Computed properties of PbCdSSe (P4/mmm)

PbCdSSe was modelled from PbSnSSe (P4/mmm; itself made from PbS by substitution) by replacing Sn by Cd.

Method
We optimised the atoms and lattice with plane-wave PBE in Quantum ESPRESSO, keeping the symmetry. We then ran LDA (GPAW) on the result. For comparison we relaxed it with the machine-learned potential SevenNet-l3i5.

Computing times, on virtual CPUs of a shared server
Method | k-points | One run
PBE (Quantum ESPRESSO) | 9×9×6 | 1.9 min on 2 CPUs
LDA (GPAW) | 9×9×6 | not given
LAK (VASP) | 9×9×6 | not given
SevenNet-l3i5 | n/a | under 1 s on 1 CPU
One run is the wall time to compute the 4-atom cell from scratch, at fixed geometry with those k-points, plus any analysis of its bands, orbitals and charges, which differs between methods.

A machine-learned potential finds that this structure, once disturbed, distorts and gains at least 64 meV per atom. The density of states is a broadened average over interpolated bands, and can be 20% or more from the value at the Fermi level itself. The formation energy's elemental references include the S8 molecule. The Fermi velocity is from interpolated bands, which at times puts it 10 to 20% too low.

Structure
data_PbCdSSe
_symmetry_space_group_name_H-M 'P4/mmm'
_symmetry_Int_Tables_number 123
_cell_length_a 4.197
_cell_length_b 4.197
_cell_length_c 5.782
_cell_angle_alpha 90
_cell_angle_beta 90
_cell_angle_gamma 90
loop_
_atom_site_label
_atom_site_fract_x
_atom_site_fract_y
_atom_site_fract_z
S1 0.5 0.5 0
Se1 0 0 0.5
Cd1 0 0 0
Pb1 0.5 0.5 0.5

Properties
Formation energy (eV/atom): PBE gives −0.446, SevenNet-l3i5 gives −0.464
Volume per atom (Å³): PBE gives 25.47, SevenNet-l3i5 gives 25.64
Bulk modulus (GPa): SevenNet-l3i5 gives 57
Density of states at E_F (states/eV per atom): PBE gives 0.15, LDA gives 0.16
Mean Fermi velocity (10⁵ m/s): LDA gives 6.4

It has no band gap in PBE.

Stability
At 0 K, SevenNet-l3i5 finds it unstable, with imaginary vibration at the zone centre (down to 87i cm⁻¹).